Orthorhombic CuScSn2O6 from first principles

CuScSn2O6 was built from CuInSn2O6 (Amm2; itself made from PbZrO3 by substitution) by replacing In by Sc.

Structure relaxed by r2SCAN in the program VASP. Also run on that structure: the hybrid HSE03 (VASP). Relaxed separately: PBEsol (VASP) and the machine-learned potential SevenNet-0.

Computing times, on virtual CPUs of a shared Intel Xeon server
Method | k-points | One run
r2SCAN (VASP) | 4×8×8 | not given
r2SCAN (GPAW) | 4×8×8 | 7.1 min on 8 CPUs
PBEsol (VASP) | 4×8×8 | not given
TPSS (VASP) | 4×8×8 | not given
HSE03 (VASP) | 2×4×4 | not given
SevenNet-0 | n/a | under 1 s on 1 CPU
One run is the wall time to compute the 10-atom cell from scratch, at fixed geometry with those k-points, plus any analysis of its bands, orbitals and charges, which differs between methods.

A machine-learned potential finds that this structure, once disturbed, distorts and gains at least 238 meV per atom.

The crystal is orthorhombic (Amm2). Its primitive cell in POSCAR format:
CuScSn2O6
1.0
8.0327 0 0
0 2.7694 2.9374
0 -2.7694 2.9374
O Cu Sc Sn
6 1 1 2
Direct
0.2863 0.0334 0.5751
0.2863 0.5751 0.0334
0 0.5681 0.5681
0.7137 0.0334 0.5751
0.7137 0.5751 0.0334
0.5 0.5634 0.5634
0 0.911 0.911
0.5 0.9082 0.9082
0.2474 0.5232 0.5232
0.7526 0.5232 0.5232

Property | r2SCAN | HSE03 | PBEsol | SevenNet-0
Band gap (eV) | 0.43 | 1.69 | 0.03 | n/a
Formation energy (eV/atom) | −1.760 | n/a | −1.614 | −1.577
Volume per atom (Å³) | 13.07 | n/a | 13.11 | 13.49

In r2SCAN the gap is indirect; the valence edge is mainly Cu d.

At 0 K, SevenNet-0 finds it unstable, with imaginary vibration at the zone centre (down to 115i cm⁻¹).